Relaxed structures: BaPbSn2O6

One point defect at a time was put into BaPbSn2O6: Sn vacancy; Pb-on-Sn antisite. The perfect cell has 30 atoms. Its lattice was held, and the atoms relaxed.

BaPbSn2O6 (Amm2), relaxed in PBE (VASP):
{"group": "Amm2", "cell": {"a": 8.322, "b": 5.885, "c": 5.926}, "sites": [["Ba", "2a", 0, 0, 0.9805], ["O", "2a", 0, 0, 0.4801], ["O", "2b", 0.5, 0, 0.4493], ["O", "8f", 0.2513, 0.2401, 0.2179], ["Pb", "2b", 0.5, 0, 0.0378], ["Sn", "4c", 0.2516, 0, 0.4832]]}

A neutral Sn vacancy in BaPbSn2O6 (Amm2), 30-atom cell, relaxed in PBE (VASP):
29
Lattice="0 0 -5.9255 -8.322 0 0 0 8.8277 2.9628" pbc="T T T"
Ba -8.224 0 -5.618
O -5.986 1.421 -4.793
O -1.614 4.446 -4.314
O -2.437 1.694 -4.027
O -6.35 3.945 -3.912
Pb -4.538 2.228 -3.405
O -0.226 0 -2.876
Sn -6.18 5.676 -2.915
O -8.261 6.162 -2.892
O -4.199 0 -2.803
Ba -0.057 2.724 -2.778
Sn -2.093 5.741 -2.806
Sn -2.177 0 -2.645
O -4.116 5.362 -2.363
O -5.986 7.407 -1.831
O -5.713 2.007 -1.636
O -1.614 4.382 -1.351
O -2.335 1.442 -1.079
O -2.437 7.134 -1.065
O -6.35 4.882 -0.95
Pb -4.413 0 -0.357
Pb -4.538 6.6 -0.442
Sn -6.18 3.152 0.048
O -8.261 2.666 0.071
Sn -2.093 3.087 0.157
Ba -0.057 6.104 0.184
O -4.116 3.465 0.599
O -5.713 6.821 1.327
O -2.335 7.386 1.884

A neutral Pb-on-Sn antisite in BaPbSn2O6 (Amm2), 30-atom cell, relaxed in PBE (VASP):
30
Lattice="0 0 -5.9255 -8.322 0 0 0 8.8277 2.9628" pbc="T T T"
Ba -0.052 0 -5.835
O -2.219 1.53 -4.271
O -2.004 4.357 -4.267
O -6.116 1.698 -4.181
Pb -4.078 2.962 -3.169
O -0.059 0 -2.971
Pb -6.219 0 -2.874
Sn -2.116 0 -2.866
Ba -0.024 2.955 -2.865
Sn -6.233 5.83 -2.869
Sn -2.088 5.886 -2.877
O -0.008 5.974 -2.797
O -4.152 5.688 -2.689
O -4.113 0 -2.545
O -6.367 4.308 -1.473
O -2.042 1.442 -1.326
O -2.004 4.47 -1.304
O -2.219 7.298 -1.308
O -6.116 7.129 -1.218
O -6.191 1.353 -1.123
Pb -4.258 0 -0.175
Pb -4.078 5.866 -0.207
Sn -2.088 2.942 0.086
Sn -6.233 2.998 0.094
Ba -0.024 5.873 0.097
O -0.008 2.854 0.166
O -4.152 3.14 0.274
O -6.367 4.52 1.49
O -2.042 7.386 1.637
O -6.191 7.475 1.84
